Relaxed structures: Hg2SeTe

A uniaxial stress strained Hg2SeTe along [1-100]. Positive strain is tensile. Indices refer to the conventional cell of the ordered crystal (P3m1). The atoms and the rest of the lattice relaxed, so that the only stress is the imposed one.

Hg2SeTe (P3m1), relaxed in BEEF-vdW (VASP):
{"group": "P3m1", "cell": {"a": 4.627, "c": 15.17}, "sites": [["Hg", "1a", 0, 0, 0.264], ["Hg", "1a", 0, 0, 0.737], ["Hg", "1c", "2/3", "1/3", 0.0015], ["Hg", "1c", "2/3", "1/3", 0.4997], ["Se", "1a", 0, 0, 0.445], ["Se", "1c", "2/3", "1/3", 0.6817], ["Te", "1a", 0, 0, 0.9299], ["Te", "1c", "2/3", "1/3", 0.1929]]}

Hg2SeTe (P3m1), relaxed in rev-vdW-DF2 (CP2K):
{"group": "P3m1", "cell": {"a": 4.559, "c": 14.963}, "sites": [["Hg", "1a", 0, 0, 0.2656], ["Hg", "1a", 0, 0, 0.7354], ["Hg", "1c", "2/3", "1/3", 0.0017], ["Hg", "1c", "2/3", "1/3", 0.4994], ["Se", "1a", 0, 0, 0.4462], ["Se", "1c", "2/3", "1/3", 0.6814], ["Te", "1a", 0, 0, 0.9288], ["Te", "1c", "2/3", "1/3", 0.1931]]}

Hg2SeTe (P3m1), +0.75% uniaxial strain along [1-100], relaxed in r2SCAN (our DFT code):
{"group": "Cm", "cell": {"a": 7.871, "b": 4.49, "c": 14.749, "beta": 90.01}, "sites": [["Hg", "2a", 0.0003, 0, 0.7357], ["Hg", "2a", 0.3341, 0, 0.9986], ["Hg", "2a", 0.3343, 0, 0.5008], ["Hg", "2a", 0.498, 0.5, 0.2638], ["Se", "2a", 0.0022, 0, 0.5542], ["Se", "2a", 0.3303, 0, 0.3182], ["Te", "2a", 0.0026, 0, 0.0702], ["Te", "2a", 0.3315, 0, 0.8067]]}

Hg2SeTe (P3m1), +0.75% uniaxial strain along [1-100], relaxed in PBEsol (our DFT code):
{"group": "Cm", "cell": {"a": 7.802, "b": 4.451, "c": 14.609, "beta": 90.0}, "sites": [["Hg", "2a", 0.0005, 0, 0.7359], ["Hg", "2a", 0.3335, 0, 0.9986], ["Hg", "2a", 0.334, 0, 0.501], ["Hg", "2a", 0.4987, 0.5, 0.2638], ["Se", "2a", 0.0021, 0, 0.5542], ["Se", "2a", 0.3308, 0, 0.318], ["Te", "2a", 0.0021, 0, 0.0701], ["Te", "2a", 0.3317, 0, 0.8068]]}

Hg2SeTe (P3m1), +0.75% uniaxial strain along [1-100], relaxed in rev-vdW-DF2 (CP2K):
{"group": "Cm", "cell": {"a": 7.955, "b": 4.536, "c": 14.947, "beta": 90.01}, "sites": [["Hg", "2a", 0.3358, 0, 0.5007], ["Hg", "2a", 0.3358, 0, 0.9984], ["Hg", "2a", 0.4956, 0.5, 0.2647], ["Hg", "2a", 0.4996, 0.5, 0.7344], ["Se", "2a", 0.0034, 0, 0.5537], ["Se", "2a", 0.3282, 0, 0.3185], ["Te", "2a", 0.0041, 0, 0.0711], ["Te", "2a", 0.3309, 0, 0.8068]]}

Hg2SeTe (P3m1), +1.5% uniaxial strain along [1-100], relaxed in r2SCAN (our DFT code):
{"group": "Cm", "cell": {"a": 7.93, "b": 4.474, "c": 14.725, "beta": 90.01}, "sites": [["Hg", "2a", 0, 0, 0.7358], ["Hg", "2a", 0.3351, 0, 0.9988], ["Hg", "2a", 0.3355, 0, 0.5009], ["Hg", "2a", 0.496, 0.5, 0.264], ["Se", "2a", 0.0044, 0, 0.554], ["Se", "2a", 0.3274, 0, 0.3181], ["Te", "2a", 0.0052, 0, 0.0701], ["Te", "2a", 0.3297, 0, 0.8065]]}

Hg2SeTe (P3m1), +1.5% uniaxial strain along [1-100], relaxed in PBEsol (our DFT code):
{"group": "Cm", "cell": {"a": 7.86, "b": 4.435, "c": 14.584, "beta": 90.0}, "sites": [["Hg", "2a", 0.0007, 0, 0.7361], ["Hg", "2a", 0.3337, 0, 0.9988], ["Hg", "2a", 0.3347, 0, 0.5011], ["Hg", "2a", 0.4976, 0.5, 0.264], ["Se", "2a", 0.0039, 0, 0.554], ["Se", "2a", 0.3285, 0, 0.3179], ["Te", "2a", 0.004, 0, 0.0699], ["Te", "2a", 0.3302, 0, 0.8065]]}

Hg2SeTe (P3m1), +1.5% uniaxial strain along [1-100], relaxed in rev-vdW-DF2 (CP2K):
{"group": "Cm", "cell": {"a": 8.014, "b": 4.518, "c": 14.923, "beta": 90.02}, "sites": [["Hg", "2a", 0.3375, 0, 0.5007], ["Hg", "2a", 0.3382, 0, 0.9986], ["Hg", "2a", 0.4929, 0.5, 0.2648], ["Hg", "2a", 0.4982, 0.5, 0.7346], ["Se", "2a", 0.006, 0, 0.5535], ["Se", "2a", 0.3246, 0, 0.3184], ["Te", "2a", 0.0079, 0, 0.071], ["Te", "2a", 0.3281, 0, 0.8066]]}

Hg2SeTe (P3m1), +2.25% uniaxial strain along [1-100], relaxed in r2SCAN (our DFT code):
{"group": "Cm", "cell": {"a": 7.989, "b": 4.458, "c": 14.7, "beta": 90.02}, "sites": [["Hg", "2a", 0.3366, 0, 0.999], ["Hg", "2a", 0.3369, 0, 0.501], ["Hg", "2a", 0.4935, 0.5, 0.2641], ["Hg", "2a", 0.4996, 0.5, 0.736], ["Se", "2a", 0.0066, 0, 0.5539], ["Se", "2a", 0.3243, 0, 0.3179], ["Te", "2a", 0.008, 0, 0.0699], ["Te", "2a", 0.3278, 0, 0.8064]]}

Hg2SeTe (P3m1), +2.25% uniaxial strain along [1-100], relaxed in PBEsol (our DFT code):
{"group": "Cm", "cell": {"a": 7.918, "b": 4.419, "c": 14.56, "beta": 90.01}, "sites": [["Hg", "2a", 0.0001, 0, 0.7362], ["Hg", "2a", 0.3354, 0, 0.9991], ["Hg", "2a", 0.3364, 0, 0.5013], ["Hg", "2a", 0.4948, 0.5, 0.2641], ["Se", "2a", 0.0064, 0, 0.5538], ["Se", "2a", 0.325, 0, 0.3177], ["Te", "2a", 0.007, 0, 0.0697], ["Te", "2a", 0.3282, 0, 0.8064]]}

Hg2SeTe (P3m1), +2.25% uniaxial strain along [1-100], relaxed in BEEF-vdW (VASP):
{"group": "Cm", "cell": {"a": 8.194, "b": 4.572, "c": 15.108, "beta": 90.03}, "sites": [["Hg", "2a", 0.3376, 0, 0.999], ["Hg", "2a", 0.3382, 0, 0.5005], ["Hg", "2a", 0.4921, 0.5, 0.2633], ["Hg", "2a", 0.4988, 0.5, 0.7364], ["Se", "2a", 0.0069, 0, 0.5547], ["Se", "2a", 0.3238, 0, 0.318], ["Te", "2a", 0.0085, 0, 0.0697], ["Te", "2a", 0.3275, 0, 0.8067]]}

Hg2SeTe (P3m1), +2.25% uniaxial strain along [1-100], relaxed in rev-vdW-DF2 (CP2K):
{"group": "Cm", "cell": {"a": 8.073, "b": 4.501, "c": 14.896, "beta": 90.03}, "sites": [["Hg", "2a", 0.3377, 0, 0.5009], ["Hg", "2a", 0.3389, 0, 0.9988], ["Hg", "2a", 0.4916, 0.5, 0.2649], ["Hg", "2a", 0.4985, 0.5, 0.7348], ["Se", "2a", 0.0075, 0, 0.5533], ["Se", "2a", 0.3223, 0, 0.3182], ["Te", "2a", 0.0101, 0, 0.0708], ["Te", "2a", 0.3268, 0, 0.8065]]}

Hg2SeTe (P3m1), +2.25% uniaxial strain along [1-100], other dimensions held, relaxed in r2SCAN (our DFT code):
{"group": "Cm", "cell": {"a": 7.989, "b": 4.511, "c": 14.766, "beta": 90.0}, "sites": [["Hg", "2a", 0, 0, 0.7363], ["Hg", "2a", 0.335, 0, 0.9992], ["Hg", "2a", 0.3358, 0, 0.501], ["Hg", "2a", 0.4959, 0.5, 0.2641], ["Se", "2a", 0.0042, 0, 0.554], ["Se", "2a", 0.3278, 0, 0.3179], ["Te", "2a", 0.0048, 0, 0.0696], ["Te", "2a", 0.3299, 0, 0.8062]]}

Hg2SeTe (P3m1), +2.25% uniaxial strain along [1-100], other dimensions held, relaxed in PBEsol (our DFT code):
{"group": "Cm", "cell": {"a": 7.918, "b": 4.471, "c": 14.628, "beta": 90.0}, "sites": [["Hg", "2a", 0.0003, 0, 0.7365], ["Hg", "2a", 0.3344, 0, 0.9992], ["Hg", "2a", 0.3354, 0, 0.5012], ["Hg", "2a", 0.4967, 0.5, 0.264], ["Se", "2a", 0.004, 0, 0.554], ["Se", "2a", 0.3282, 0, 0.3177], ["Te", "2a", 0.0043, 0, 0.0694], ["Te", "2a", 0.3301, 0, 0.8063]]}

Hg2SeTe (P3m1), +2.25% uniaxial strain along [1-100], other dimensions held, relaxed in rev-vdW-DF2 (CP2K):
{"group": "Cm", "cell": {"a": 8.073, "b": 4.559, "c": 14.963, "beta": 90.0}, "sites": [["Hg", "2a", 0.3357, 0, 0.999], ["Hg", "2a", 0.3358, 0, 0.501], ["Hg", "2a", 0.4958, 0.5, 0.2649], ["Hg", "2a", 0.4994, 0.5, 0.7351], ["Se", "2a", 0.0044, 0, 0.5535], ["Se", "2a", 0.3273, 0, 0.3181], ["Te", "2a", 0.0054, 0, 0.0704], ["Te", "2a", 0.3294, 0, 0.8063]]}
